Cubic Pt2Cd3Ga from first principles

This crystal was modelled from PtIn2 (Fm-3m) by replacing In by Sn, then replacing Sn by Ga, then replacing Ga by Cd, then replacing 25% of the Cd by Ga in an ordered pattern.

Method
PBEsol: plane-wave DFT (VASP), gave the structure
PET-OMAD-S: machine-learned potential, relaxed for itself

Computing times, on virtual CPUs of a shared server
Method | k-points | One run
PBEsol (VASP) | 5×5×5 | 2 min on 1 CPU
PET-OMAD-S | n/a | under 1 s on 1 CPU
One run is the wall time to compute the 12-atom cell from scratch, at fixed geometry with those k-points, plus any analysis of its bands, orbitals and charges, which differs between methods.

A machine-learned potential finds that this structure, once disturbed, distorts and gains at least 10 meV per atom. The density of states is a broadened average over interpolated bands, and can be 20% or more from the value at the Fermi level itself. In a related crystal, the density of states within 0.4 eV of E_F still moved on a denser k-mesh.

Properties
Property | PBEsol | PET-OMAD-S
Formation energy (eV/atom) | −0.226 | −0.232
Volume per atom (Å³) | 20.35 | 20.36
Bulk modulus (GPa) | n/a | 100
Density of states within 0.4 eV of E_F (states/eV per atom) | 0.38 | n/a

It has no band gap in PBEsol.

Stability
At 0 K, PET-OMAD-S finds no imaginary vibration at the zone centre.

Structure
The crystal is cubic (Pn-3m). Its primitive cell in fractional coordinates:
a, b, c = 6.251, 6.251, 6.251 Å; α, β, γ = 90°, 90°, 90°
Ga 0.25 0.25 0.25
Ga 0.75 0.75 0.75
Cd 0.25 0.75 0.75
Cd 0.75 0.25 0.75
Cd 0.75 0.75 0.25
Cd 0.75 0.25 0.25
Cd 0.25 0.75 0.25
Cd 0.25 0.25 0.75
Pt 0 0 0
Pt 0 0.5 0.5
Pt 0.5 0 0.5
Pt 0.5 0.5 0